Relaxed structures: NiSiAs

In NiSiAs, every Ni atom was replaced by Fe, Pd or Au. Each began in the structure of NiSiAs, and the atoms and the lattice relaxed within its symmetry.

AuSiAs (F-43m), held on the lattice of NiSiAs, relaxed in PBEsol (GPAW):
{"group": "F-43m", "cell": {"a": 5.631}, "sites": [["As", "4c", 0.25, 0.25, 0.25], ["Au", "4a", 0, 0, 0], ["Si", "4d", 0.25, 0.25, 0.75]]}
